Relaxed structures: Zr2NbN3

Films of Zr2NbN3 with (10-10) faces were cut to different thicknesses. Each has the bulk's composition, and bare surfaces. Indices refer to the conventional cell of the ordered crystal (P-3m1). On the cubic axes of the simpler crystal in which Zr and Nb aren't told apart, (10-10) is of the type {211}. The in-plane lattice was held at the bulk's, and all atoms relaxed.

The (10-10) surface of Zr2NbN3 (P-3m1), 5.6 Å film, relaxed in PBE (VASP):
12
Lattice="3.2125 0 0 0 7.8242 0 0 0 17.6416" pbc="T T F"
N 0 2.953 6.649
Zr 0 6.399 6.699
Nb 1.606 3.734 7.448
N 1.606 7.703 7.393
Zr 0 1.258 8.188
N 0 5.207 8.413
N 1.606 2.617 9.228
Zr 1.606 6.566 9.454
N 0 0.121 10.248
Nb 0 4.09 10.194
Zr 1.606 1.425 10.942
N 1.606 4.871 10.993

The (10-10) surface of Zr2NbN3 (P-3m1), 8.4 Å film, relaxed in PBE (VASP):
18
Lattice="3.2125 0 0 0 7.8242 0 0 0 20.4265" pbc="T T F"
N 0 2.871 6.717
Zr 0 6.417 6.698
Nb 1.606 3.749 7.427
N 1.606 7.749 7.383
Zr 0 1.237 8.26
N 0 5.169 8.392
N 1.606 2.642 9.235
Zr 1.606 6.471 9.362
N 0 0 10.213
Nb 0 3.912 10.213
Zr 1.606 1.353 11.064
N 1.606 5.182 11.192
N 0 2.656 12.034
Zr 0 6.587 12.167
N 1.606 0.075 13.044
Nb 1.606 4.075 13
Zr 0 1.407 13.729
N 0 4.953 13.709

The (10-10) surface of Zr2NbN3 (P-3m1), 11.1 Å film, relaxed in PBE (VASP):
24
Lattice="3.2125 0 0 0 7.8242 0 0 0 23.2115" pbc="T T F"
N 0 2.855 6.709
Zr 0 6.447 6.687
Nb 1.606 3.726 7.429
N 1.606 7.773 7.375
Zr 0 1.248 8.274
N 0 5.197 8.338
N 1.606 2.647 9.277
Zr 1.606 6.479 9.342
Nb 0 3.997 10.132
N 0 0.016 10.218
Zr 1.606 1.37 11.151
N 1.606 5.124 11.198
N 0 2.701 12.014
Zr 0 6.455 12.061
N 1.606 7.808 12.993
Nb 1.606 3.828 13.08
Zr 0 1.345 13.87
N 0 5.177 13.935
N 1.606 2.628 14.873
Zr 1.606 6.576 14.938
N 0 0.051 15.836
Nb 0 4.098 15.782
Zr 1.606 1.377 16.525
N 1.606 4.969 16.503
